Ti2Ru4IrAl3 (P4mm)

The starting structure is that of RuAl (Pm-3m), with 2/5 of the Al replaced by Ti and 1/5 of the Ru replaced by Ir in one ordered arrangement.

VASP relaxed the cell in PBEsol, with PBE PAW potentials (Al, Ti_sv, Ru_pv, Ir), a 450 eV cutoff, Gaussian smearing of 0.1 eV. A copy was also relaxed with the machine-learned potential SevenNet-0.

Computing times, on virtual CPUs of a shared server
Method | k-points | One run
PBEsol (VASP) | 11×11×2 | not given
r2SCAN (GPAW) | 11×11×2 | 5.6 min on 6 CPUs
SevenNet-0 | n/a | under 1 s on 1 CPU
One run is the wall time to compute the 10-atom cell from scratch, at fixed geometry with those k-points, plus any analysis of its bands, orbitals and charges, which differs between methods.

The density of states is a broadened average over interpolated bands, and can be 20% or more from the value at the Fermi level itself.

The crystal is tetragonal, P4mm (No. 99), with a = 3.015 Å, c = 14.972 Å. Its sites are Al 1a (0, 0, 0.1978), 1a (0, 0, 0.6063), 1a (0, 0, 0.7989); Ti 1a (0, 0, 0.9986), 1a (0, 0, 0.3961); Ru 1b (1/2, 1/2, 0.1006), 1b (1/2, 1/2, 0.3000), 1b (1/2, 1/2, 0.7010), 1b (1/2, 1/2, 0.8987); Ir 1b (1/2, 1/2, 0.5020).

Property | PBEsol | SevenNet-0
Formation energy (eV/atom) | −0.788 | −0.843
Volume per atom (Å³) | 13.61 | 14.07
Bulk modulus (GPa) | n/a | 208
Density of states at E_F (states/eV per atom) | 0.48 | n/a

It has no band gap in PBEsol, and the states at the Fermi level are mainly Ru d.

At 0 K, SevenNet-0 finds no imaginary vibration in a supercell of 40 atoms.